Crystal record: YZr2Au4Zn (R-3m)

This crystal was modelled from ScZr2Rh4Zn (R-3m) by replacing Sc by Y, then replacing Rh by Au.

How was it computed?
VASP relaxed the cell in r2SCAN, with PBE PAW potentials (Zn, Y_sv, Zr_sv, Au), a 450 eV cutoff, Gaussian smearing of 0.1 eV. A copy was also relaxed with PBEsol (VASP) and the machine-learned potential MACE-MPA-0.

Computing times, on virtual CPUs of a shared Intel Xeon server
Method | k-points | One run
r2SCAN (VASP) | 9×9×9 | not given
r2SCAN (GPAW) | 9×9×9 | 13 min on 8 CPUs
PBEsol (VASP) | 9×9×9 | not given
TM (VASP) | 9×9×9 | not given
MACE-MPA-0 | n/a | under 1 s on 1 CPU
One run is the wall time to compute the 8-atom cell from scratch, at fixed geometry with those k-points, plus any analysis of its bands, orbitals and charges, which differs between methods.

A machine-learned potential finds that this structure, once disturbed, distorts and gains at least 41 meV per atom. The density of states is a broadened average over interpolated bands, and can be 20% or more from the value at the Fermi level itself.

Where are the atoms?
The crystal is trigonal (R-3m). Its primitive cell in JSON:
{"lattice_angstrom": [[0.0, 0.0, 4.7363], [-1.3641, 3.8683, 2.3681], [-7.3488, -4.0412, -2.3681]], "species": ["Y", "Zn", "Zr", "Zr", "Au", "Au", "Au", "Au"], "fractional": [[0.0, 0.0, 0.0], [0.5, 0.5, 0.5], [0.2378, 0.2378, 0.7134], [0.7622, 0.7622, 0.2866], [0.1213, 0.1213, 0.3638], [0.8787, 0.8787, 0.6362], [0.3912, 0.3912, 0.1736], [0.6088, 0.6088, 0.8264]]}

What is known of its stability?
At 0 K, MACE-MPA-0 finds a vibration that is very soft or unstable.

What does the calculation predict?
Property | r2SCAN | PBEsol | MACE-MPA-0
Formation energy (eV/atom) | −0.573 | −0.539 | −0.526
Volume per atom (Å³) | 20.09 | 19.37 | 21.39
Bulk modulus (GPa) | n/a | n/a | 66
Density of states at E_F (states/eV per atom) | 0.67 | 0.70 | n/a

It has no band gap in r2SCAN.